Relaxed structures: V2O3

In V2O3, every O atom was replaced by S or Se. Each began in the structure of V2O3, and the atoms and the lattice relaxed within its symmetry.

V2S3 (R-3c), relaxed in r2SCAN (VASP):
{"group": "R-3c", "cell": {"a": 5.687, "c": 16.67}, "sites": [["S", "18e", 0, 0.3388, 0.75], ["V", "12c", 0, 0, 0.1661]]}
